Relaxed structures: ZnWO4

Films of ZnWO4 were cut with (001) or (010) faces. Each has the bulk's composition, and bare surfaces. The in-plane lattice was held at the bulk's, and all atoms relaxed.

The (001) surface of ZnWO4 (P2/c), 12.3 Å film, relaxed in r2SCAN (VASP):
30
Lattice="4.6813 0 0 0 5.7303 0 0 0 24.6634" pbc="T T F"
O 3.684 5.498 6.359
O 3.447 2.731 6.505
Zn 2.594 1.18 7.186
W 4.043 4.139 7.464
O 1.106 3.966 7.673
O 1.044 0.981 8.281
O 3.512 5.196 8.996
O 3.566 2.494 9.061
W 0.057 1.254 9.768
Zn 2.243 4.061 9.989
O 1.192 2.41 10.58
O 0.957 5.383 10.723
O 3.639 0.891 11.382
O 3.419 3.858 11.657
Zn 2.275 2.04 12.332
W 4.616 5.018 12.332
O 1.131 3.858 13.007
O 0.911 0.891 13.281
O 3.593 5.383 13.94
O 3.358 2.41 14.083
Zn 2.307 4.061 14.674
W 4.493 1.254 14.895
O 0.984 2.494 15.602
O 1.038 5.196 15.667
O 3.506 0.981 16.382
O 3.444 3.966 16.99
W 0.507 4.139 17.199
Zn 1.956 1.18 17.478
O 1.103 2.731 18.159
O 0.866 5.498 18.304

The (001) surface of ZnWO4 (P2/c), 12.3 Å film, relaxed in PBEsol (VASP):
30
Lattice="4.6714 0 0 0 5.7174 0 0 0 24.6634" pbc="T T F"
O 3.633 5.4 6.357
O 3.479 2.646 6.549
Zn 2.582 1.1 7.17
W 4.032 4.079 7.504
O 1.114 3.969 7.682
O 1.034 1.005 8.265
O 3.515 5.24 9.002
O 3.581 2.569 9.09
W 0.05 1.255 9.761
Zn 2.254 4.069 10.005
O 1.207 2.399 10.58
O 0.956 5.39 10.715
O 3.633 0.913 11.383
O 3.407 3.874 11.671
Zn 2.27 2.067 12.332
W 4.606 5.047 12.332
O 1.134 3.874 12.993
O 0.907 0.913 13.28
O 3.584 5.39 13.948
O 3.334 2.399 14.084
Zn 2.287 4.069 14.659
W 4.491 1.255 14.902
O 0.96 2.569 15.573
O 1.026 5.24 15.661
O 3.507 1.005 16.398
O 3.426 3.969 16.981
W 0.509 4.079 17.16
Zn 1.959 1.1 17.493
O 1.061 2.646 18.114
O 0.907 5.4 18.307

The (010) surface of ZnWO4 (P2/c), 11.4 Å film, relaxed in r2SCAN (VASP):
24
Lattice="4.9353 0.0006 0 -0.0491 4.681 0 0 0 23.0205" pbc="T T F"
O 2.119 1.14 6.477
O 0.3 3.541 6.477
Zn 3.677 2.341 7.01
W 1.234 0 7.538
O 4.644 1.035 8.054
O 2.71 3.647 8.054
O 2.154 1.017 9.239
O 0.265 3.664 9.239
W 3.702 0 9.702
Zn 1.209 2.341 10.473
O 4.445 1.201 10.814
O 2.909 3.481 10.814
O 1.977 1.201 12.206
O 0.441 3.48 12.206
Zn 3.677 2.341 12.548
W 1.234 0 13.319
O 4.622 1.018 13.781
O 2.732 3.664 13.781
O 2.177 1.034 14.966
O 0.242 3.647 14.966
W 3.702 0 15.482
Zn 1.209 2.341 16.011
O 4.586 1.141 16.544
O 2.768 3.541 16.544

The (010) surface of ZnWO4 (P2/c), 11.4 Å film, relaxed in PBEsol (VASP):
24
Lattice="4.927 0 0 -0.0497 4.6712 0 0 0 23.0205" pbc="T T F"
O 2.119 1.144 6.489
O 0.295 3.527 6.489
Zn 3.67 2.336 7.006
W 1.232 0 7.556
O 4.63 1.032 8.065
O 2.711 3.64 8.065
O 2.14 1.012 9.24
O 0.274 3.659 9.24
W 3.695 0 9.696
Zn 1.207 2.336 10.477
O 4.434 1.204 10.816
O 2.907 3.467 10.816
O 1.97 1.204 12.204
O 0.444 3.467 12.204
Zn 3.67 2.336 12.544
W 1.232 0 13.324
O 4.604 1.012 13.78
O 2.737 3.659 13.78
O 2.166 1.032 14.955
O 0.248 3.64 14.955
W 3.695 0 15.465
Zn 1.207 2.336 16.014
O 4.582 1.144 16.531
O 2.759 3.527 16.531
